Relaxed structures: VMoSiN

In VMoSiN at 1.5 GPa, every V atom was replaced by Ta or W. Each began in the structure of VMoSiN, and the atoms and the lattice relaxed at 1.5 GPa within its symmetry.

VMoSiN (R3m), at 1.5 GPa, relaxed in SCAN (VASP):
{"group": "R3m", "cell": {"a": 2.793, "c": 20.385}, "sites": [["Mo", "3a", 0, 0, 0.7696], ["N", "3a", 0, 0, 0.504], ["Si", "3a", 0, 0, 0.9959], ["V", "3a", 0, 0, 0.2305]]}

VMoSiN (R3m), at 1.5 GPa, relaxed in PBE (CP2K):
{"group": "R3m", "cell": {"a": 2.827, "c": 20.397}, "sites": [["Mo", "3a", 0, 0, 0.2299], ["N", "3a", 0, 0, 0.4958], ["Si", "3a", 0, 0, 0.0043], ["V", "3a", 0, 0, 0.77]]}

TaMoSiN (R3m), at 1.5 GPa, relaxed in PBEsol (Quantum ESPRESSO):
{"group": "R3m", "cell": {"a": 2.873, "c": 21.112}, "sites": [["Mo", "3a", 0, 0, 0.2307], ["N", "3a", 0, 0, 0.5019], ["Si", "3a", 0, 0, 0.9986], ["Ta", "3a", 0, 0, 0.7687]]}

TaMoSiN (R3m), at 1.5 GPa, relaxed in SCAN (VASP):
{"group": "R3m", "cell": {"a": 2.858, "c": 21.362}, "sites": [["Mo", "3a", 0, 0, 0.2316], ["N", "3a", 0, 0, 0.5016], ["Si", "3a", 0, 0, 0.9991], ["Ta", "3a", 0, 0, 0.7677]]}

TaMoSiN (R3m), at 1.5 GPa, relaxed in PBE (CP2K):
{"group": "R3m", "cell": {"a": 2.894, "c": 21.335}, "sites": [["Mo", "3a", 0, 0, 0.7689], ["N", "3a", 0, 0, 0.4989], ["Si", "3a", 0, 0, 0.0006], ["Ta", "3a", 0, 0, 0.2315]]}

WMoSiN (R3m), at 1.5 GPa, relaxed in PBEsol (Quantum ESPRESSO):
{"group": "R3m", "cell": {"a": 2.815, "c": 21.13}, "sites": [["Mo", "3a", 0, 0, 0.2327], ["N", "3a", 0, 0, 0.5], ["Si", "3a", 0, 0, 0.9996], ["W", "3a", 0, 0, 0.7677]]}

WMoSiN (R3m), at 1.5 GPa, relaxed in SCAN (VASP):
{"group": "R3m", "cell": {"a": 2.801, "c": 21.349}, "sites": [["Mo", "3a", 0, 0, 0.7664], ["N", "3a", 0, 0, 0.5004], ["Si", "3a", 0, 0, 0], ["W", "3a", 0, 0, 0.2332]]}

WMoSiN (R3m), at 1.5 GPa, relaxed in PBE (CP2K):
{"group": "R3m", "cell": {"a": 2.834, "c": 21.379}, "sites": [["Mo", "3a", 0, 0, 0.2332], ["N", "3a", 0, 0, 0.4991], ["Si", "3a", 0, 0, 0.0002], ["W", "3a", 0, 0, 0.7675]]}
